Relaxed structures: Bi2Te2S

In Bi2Te2S, every Bi atom was replaced by As or Sb. Each began in the structure of Bi2Te2S, and the atoms and the lattice relaxed within its symmetry.

Bi2Te2S (R3m), relaxed in RPBE+D3 (GPAW):
{"group": "R3m", "cell": {"a": 4.318, "c": 29.73}, "sites": [["Bi", "3a", 0, 0, 0.4013], ["Bi", "3a", 0, 0, 0.5931], ["S", "3a", 0, 0, 0.2163], ["Te", "3a", 0, 0, 0.7939], ["Te", "3a", 0, 0, 0.9954]]}

Bi2Te2S (R3m), relaxed in r2SCAN+rVV10 (VASP):
{"group": "R3m", "cell": {"a": 4.278, "c": 29.99}, "sites": [["Bi", "3a", 0, 0, 0.4063], ["Bi", "3a", 0, 0, 0.5993], ["S", "3a", 0, 0, 0.7829], ["Te", "3a", 0, 0, 0.0045], ["Te", "3a", 0, 0, 0.2071]]}

Bi2Te2S (R3m), relaxed in LDA (CP2K):
{"group": "R3m", "cell": {"a": 4.249, "c": 28.601}, "sites": [["Bi", "3a", 0, 0, 0.408], ["Bi", "3a", 0, 0, 0.5962], ["S", "3a", 0, 0, 0.7888], ["Te", "3a", 0, 0, 0.0053], ["Te", "3a", 0, 0, 0.2017]]}

As2Te2S (R3m), unstable to distortion according to a learned potential, relaxed in r2SCAN+rVV10 (VASP):
{"group": "R3m", "cell": {"a": 3.925, "c": 28.181}, "sites": [["As", "3a", 0, 0, 0.3989], ["As", "3a", 0, 0, 0.5967], ["S", "3a", 0, 0, 0.2196], ["Te", "3a", 0, 0, 0.7902], ["Te", "3a", 0, 0, 0.9947]]}

As2Te2S (R3m), unstable to distortion according to a learned potential, relaxed in LDA (CP2K):
{"group": "R3m", "cell": {"a": 3.912, "c": 26.976}, "sites": [["As", "3a", 0, 0, 0.4053], ["As", "3a", 0, 0, 0.5981], ["S", "3a", 0, 0, 0.7855], ["Te", "3a", 0, 0, 0.0063], ["Te", "3a", 0, 0, 0.2048]]}

Sb2Te2S (R3m), relaxed in RPBE+D3 (GPAW):
{"group": "R3m", "cell": {"a": 4.191, "c": 29.442}, "sites": [["S", "3a", 0, 0, 0.7823], ["Sb", "3a", 0, 0, 0.4055], ["Sb", "3a", 0, 0, 0.6002], ["Te", "3a", 0, 0, 0.0046], ["Te", "3a", 0, 0, 0.2074]]}

Sb2Te2S (R3m), relaxed in LDA (CP2K):
{"group": "R3m", "cell": {"a": 4.148, "c": 28.234}, "sites": [["S", "3a", 0, 0, 0.7879], ["Sb", "3a", 0, 0, 0.4072], ["Sb", "3a", 0, 0, 0.597], ["Te", "3a", 0, 0, 0.0055], ["Te", "3a", 0, 0, 0.2023]]}
